Magnetic moments of PrCoP2 (Cmce)

The starting structure is that of GdAuAs2 (Cmce), with Gd replaced by Pr, Au replaced by Co, and As replaced by P.

Method
VASP relaxed the atoms and the lattice in PBE, with PBE PAW potentials (P, Co, Pr_3), a 520 eV cutoff, Gaussian smearing of 0.1 eV and 7×7×1 k-points along the computed cell's own vectors. The spins are collinear and spin–orbit coupling is left out, so no moment has an orbital part. An atom's moment is the part within a sphere round it, so the atoms' moments needn't add up to the cell's. In a test, a search of spin orders like the one below ended with antiparallel spins for three in four known antiferromagnets, and with parallel ones for seven in eight ferromagnets.

Computing times, on virtual CPUs of a shared Intel Xeon server
Method | k-points | Work | Runs | Total CPU time
PBE (VASP) | 7×7×1 | 1 cell of 16 atoms, relaxed | 5 | 57 min
A total includes any relaxation, mostly from another method's geometry, and further runs for band edges, spin states, other properties or references, whose cells and meshes can differ.

The 4f electrons of Pr are frozen in the core, as in Pr³⁺, so no computed moment includes theirs. By Hund's rules the free ion has 3.2 μB, from spin and orbit together, and a crystal's field can lower that. The PBE formation energy is against the pure elements, each relaxed by the same method, and has no fitted corrections. In a test on known compounds, such values lay typically 0.05 eV per atom from measured enthalpies, and over 0.18 in one case of ten. It doesn't show whether the crystal is stable against other compounds.

Structure
The crystal is orthorhombic, Cmce (No. 64), with a = 5.277 Å, b = 5.307 Å, c = 20.301 Å. These and the sites are of the conventional cell, and the computed one has 16 atoms.

Element | Site | Position | Spin moment in PBE, without the 4f electrons of Pr (μB)
P | 8f | 0, 0.2713, 0.1899 | 0.00
P | 8d | 0.2838, 0, 0 | 0.00
Co | 8e | 1/4, 0.0210, 1/4 | 0.26
Pr | 8f | 0, 0.2709, 0.3817 | 0.00

Results
Net spin moment of the 16-atom cell, without the 4f electrons of Pr: PBE gives 0.99 μB
Formation energy: PBE gives −0.986 eV/atom
Volume: PBE gives 17.76 Å³ per atom

In PBE the state given has parallel spins, and no gap or one of under 0.1 eV. Its spins started with sizes of 2.5 μB on Co. The crystal was first relaxed from a start with parallel spins, and two other patterns of signs were then tried at that geometry. The first state is the one given. The nearest other had antiparallel spins that cancel, and lay 1 meV per atom of Co above it. So small a difference leaves the true order open. The relaxation kept the symmetry of the atoms and their starting spins. Any distortions of under 0.02 Å were then averaged out.